Relaxed structures: InAl3O6

One point defect at a time was put into InAl3O6: O vacancy (next to 3 Al); Al vacancy (site 1 of 3); In-on-Al antisite (site 2 of 3). The perfect cell has 30 atoms. Its lattice was held, and the atoms relaxed.

InAl3O6 (Cm), relaxed in PBEsol (VASP):
{"group": "Cm", "cell": {"a": 11.047, "b": 2.971, "c": 6.338, "beta": 105.56}, "sites": [["Al", "2a", 0.119, 0, 0.8179], ["Al", "2a", 0.1572, 0.5, 0.3513], ["Al", "2a", 0.3454, 0, 0.6733], ["In", "2a", 0.3705, 0.5, 0.1734], ["O", "2a", 0.0206, 0.5, 0.778], ["O", "2a", 0.1594, 0, 0.543], ["O", "2a", 0.1955, 0, 0.1295], ["O", "2a", 0.2999, 0.5, 0.8395], ["O", "2a", 0.3344, 0.5, 0.4789], ["O", "2a", 0.4982, 0, 0.2152]]}

A neutral O vacancy (next to 3 Al) in InAl3O6 (Cm), 30-atom cell, relaxed in PBEsol (VASP):
29
Lattice="1.4665 2.9708 -6.1662 -5.5194 4.4561 0.2106 5.5194 4.4561 -0.2106" pbc="T T T"
O 3.432 5.95 -5.453
O 3.432 8.907 -5.457
In 5.299 7.43 -5.259
O -2.092 7.422 -5.248
In -0.223 5.94 -5.051
In -0.22 8.91 -5.047
O 1.15 7.423 -4.893
O 1.126 4.459 -4.797
O 1.124 10.398 -4.824
Al 2.691 4.458 -4.052
Al 2.683 7.418 -4.071
Al -2.842 5.948 -3.85
O 4.46 7.437 -3.36
O -1.063 5.934 -3.152
O -1.06 8.91 -3.155
O 2.433 2.974 -2.862
O 2.431 5.942 -2.867
O -3.106 4.452 -2.667
Al 4.297 5.947 -2.147
Al -1.287 4.455 -1.961
Al -1.226 7.423 -1.933
O 0.562 1.51 -1.377
O 0.561 7.402 -1.385
Al 1.478 3.08 -1.176
Al 1.482 5.835 -1.178
O 3.653 4.459 -1.119
Al -3.976 4.455 -0.954
O -1.878 2.997 -0.911
O -1.877 5.912 -0.91

A neutral Al vacancy (site 1 of 3) in InAl3O6 (Cm), 30-atom cell, spin-polarized, relaxed in PBEsol (VASP):
29
Lattice="1.4665 2.9708 -6.1662 -5.5194 4.4561 0.2106 5.5194 4.4561 -0.2106" pbc="T T T"
O 3.454 8.915 -5.415
O -1.993 7.4 -5.308
In 5.286 7.421 -5.251
In -0.176 5.948 -5.076
O 3.485 5.951 -5.111
In -0.267 8.916 -5.081
O 1.216 4.441 -5.047
O 1.2 7.457 -4.996
O 1.135 10.384 -4.894
Al 2.709 4.503 -4.068
Al 2.704 7.406 -4.055
Al -2.795 5.94 -3.926
O -1.014 5.909 -3.176
O -1.033 2.989 -3.096
O 2.529 2.98 -3.096
O -1.011 8.935 -3.116
O 2.331 5.931 -2.861
O -3.129 4.459 -2.707
Al 4.264 5.946 -2.124
Al -1.256 4.47 -1.942
Al -1.349 7.425 -1.903
O 0.527 7.421 -1.34
O 0.439 1.381 -1.244
O 0.417 4.545 -1.215
O 3.557 4.519 -1.11
Al 1.579 5.919 -1.121
Al -3.925 4.453 -0.971
O -2.043 2.957 -0.921
O -1.939 5.897 -0.939

A neutral In-on-Al antisite (site 2 of 3) in InAl3O6 (Cm), 30-atom cell, relaxed in PBEsol (VASP):
30
Lattice="1.4665 2.9708 -6.1662 -5.5194 4.4561 0.2106 5.5194 4.4561 -0.2106" pbc="T T T"
O 3.485 5.976 -5.551
O 3.417 8.909 -5.397
In 5.285 7.447 -5.236
O -2.093 7.411 -5.119
In -0.211 5.931 -5.043
In -0.247 8.903 -5.009
O 1.116 10.4 -5.001
O 1.15 4.45 -4.879
O 1.116 7.429 -4.887
Al 2.661 7.452 -4.092
Al 2.654 4.422 -4.017
Al -2.846 5.918 -3.926
O 4.43 4.577 -3.367
O 4.463 7.422 -3.358
O -1.074 5.826 -3.168
O 2.404 5.966 -2.966
O 2.385 8.91 -2.956
O 2.327 2.947 -2.863
Al 4.294 5.999 -2.177
Al -1.228 4.41 -1.977
In -1.113 7.414 -1.781
O 0.531 1.449 -1.362
O 0.535 4.497 -1.385
O 0.849 7.433 -1.285
Al 1.457 2.973 -1.182
Al 1.744 5.874 -1.157
O 3.397 4.728 -1.077
O -1.943 2.976 -0.916
Al -3.773 4.532 -0.935
O -2.136 5.664 -0.846
